Computed properties of TaWMo2As4 (Amm2)

This crystal was built from TaWMo2P4 (Amm2; itself made from MoP by substitution) by replacing P by As.

Method
r2SCAN: meta-GGA DFT (our DFT code), gave the structure
PBEsol: plane-wave DFT (our DFT code), relaxed for itself

Computing times, on virtual CPUs of a shared AMD EPYC server
Method | k-points | One run
r2SCAN (our DFT code) | 12×7×7 | 2.8 min on 1 CPU
PBEsol (our DFT code) | 12×7×7 | 2.5 min on 1 CPU
TPSS (VASP) | 12×7×7 | not given
HSE06 (our DFT code) | 10×6×6 | 2.4 min on 8 CPUs
HSEsol+SOC (our DFT code) | 10×6×6 | 7.6 min on 16 CPUs
One run is the wall time to compute the 8-atom cell from scratch, at fixed geometry with those k-points, plus any analysis of its bands, orbitals and charges, which differs between methods.

The resistivity is only the part that phonons cause in a perfect, ordered crystal, by the Boltzmann equation with harmonic phonons and no thermal expansion. In tests, half of 74 compounds measured 1.1 to 2 times r2SCAN's value, or 1.2 to 2.1 times PBEsol's, in part from their defects. A quarter measured more, carbides often several times as much, and a few about a third less than was computed. Spin-orbit coupling is left out, and can matter with Ta or W: in tests with Ta, W, Re, Ir and Pt, leaving it out put the resistivity 4 to 36% low. The mean over directions is the inverse of the mean conductivity, and is near a polycrystal's value.

Structure
The crystal is orthorhombic (Amm2). Its primitive cell in extended XYZ format, in Å:
8
Lattice="3.3603 0 0 0 3.3559 5.8347 0 -3.3559 5.8347" pbc="T T T"
As 1.68 1.654 4.845
As 1.68 0 7.781
As 1.68 -1.654 4.845
As 1.68 0 1.975
Mo 0 -1.671 8.737
Mo 0 1.671 8.737
Ta 0 0 0.013
W 0 0 5.854

Stability
At 0 K, r2SCAN finds no imaginary vibration in a supercell of 128 atoms.

Properties
Property | r2SCAN | PBEsol
Formation energy (eV/atom) | −0.272 | −0.281
Volume per atom (Å³) | 16.45 | 16.13
Resistivity from phonons at 300 K (mean over directions), in μΩ cm | 25.0 | 23.5
Bulk modulus (GPa) | n/a | 202

It has no band gap in r2SCAN, and the states at the Fermi level are mainly Mo d and W d. It has none in HSE06 or HSEsol+SOC either.